Relaxed structures: BaSrHfTiO6

In BaSrHfTiO6, every Ti atom was replaced by Zr, Nb or Pb. Each began in the structure of BaSrHfTiO6, and the atoms and the lattice relaxed within its symmetry.

BaSrHfTiO6 (Pmm2), relaxed in vdW-DF2 (SIESTA):
{"group": "Pmm2", "cell": {"a": 5.829, "b": 5.83, "c": 4.24}, "sites": [["Ba", "1c", 0.5, 0, 0.0044], ["Hf", "1d", 0.5, 0.5, 0.4981], ["O", "1a", 0, 0, 0.9659], ["O", "1d", 0.5, 0.5, 0.9897], ["O", "4i", 0.2405, 0.2464, 0.4809], ["Sr", "1b", 0, 0.5, 0.027], ["Ti", "1a", 0, 0, 0.5336]]}

BaSrHfZrO6 (Pmmm), unstable to distortion according to a learned potential, relaxed in vdW-DF2 (SIESTA):
{"group": "Pmmm", "cell": {"a": 4.252, "b": 6.015, "c": 6.018}, "sites": [["Ba", "1h", 0.5, 0.5, 0.5], ["Hf", "1e", 0, 0.5, 0], ["O", "1d", 0.5, 0, 0.5], ["O", "1f", 0.5, 0.5, 0], ["O", "4u", 0, 0.2483, 0.2457], ["Sr", "1b", 0.5, 0, 0], ["Zr", "1c", 0, 0, 0.5]]}

BaSrHfNbO6 (Pmmm), relaxed in vdW-DF2 (SIESTA):
{"group": "Pmmm", "cell": {"a": 4.197, "b": 5.944, "c": 5.96}, "sites": [["Ba", "1h", 0.5, 0.5, 0.5], ["Hf", "1e", 0, 0.5, 0], ["Nb", "1c", 0, 0, 0.5], ["O", "1d", 0.5, 0, 0.5], ["O", "1f", 0.5, 0.5, 0], ["O", "4u", 0, 0.2443, 0.2483], ["Sr", "1b", 0.5, 0, 0]]}

BaSrHfPbO6 (Pmm2), unstable to distortion according to a learned potential, relaxed in vdW-DF2 (SIESTA):
{"group": "Pmm2", "cell": {"a": 6.095, "b": 6.132, "c": 4.379}, "sites": [["Ba", "1c", 0.5, 0, 0.0096], ["Hf", "1d", 0.5, 0.5, 0.5116], ["O", "1a", 0, 0, 0.9946], ["O", "1d", 0.5, 0.5, 0.9834], ["O", "4i", 0.2555, 0.2621, 0.4712], ["Pb", "1a", 0, 0, 0.5007], ["Sr", "1b", 0, 0.5, 0.0575]]}

BaSrHfPbO6 (Pmm2), held on the lattice of BaSrHfTiO6, relaxed in PBE (VASP):
{"group": "Pmm2", "cell": {"a": 5.733, "b": 5.737, "c": 4.16}, "sites": [["Ba", "1b", 0, 0.5, 0.0059], ["Hf", "1d", 0.5, 0.5, 0.5059], ["O", "1a", 0, 0, 0.0058], ["O", "1d", 0.5, 0.5, 0.0058], ["O", "4i", 0.2588, 0.251, 0.5056], ["Pb", "1a", 0, 0, 0.5058], ["Sr", "1c", 0.5, 0, 0.0062]]}

BaSrHfPbO6 (Pmm2), held on the lattice of BaSrHfTiO6, relaxed in vdW-DF2 (SIESTA):
{"group": "Pmm2", "cell": {"a": 5.829, "b": 5.83, "c": 4.24}, "sites": [["Ba", "1c", 0.5, 0, 0.9944], ["Hf", "1d", 0.5, 0.5, 0.4947], ["O", "1a", 0, 0, 0.9941], ["O", "1d", 0.5, 0.5, 0.9943], ["O", "4i", 0.2518, 0.2608, 0.4939], ["Pb", "1a", 0, 0, 0.4942], ["Sr", "1b", 0, 0.5, 0.9949]]}
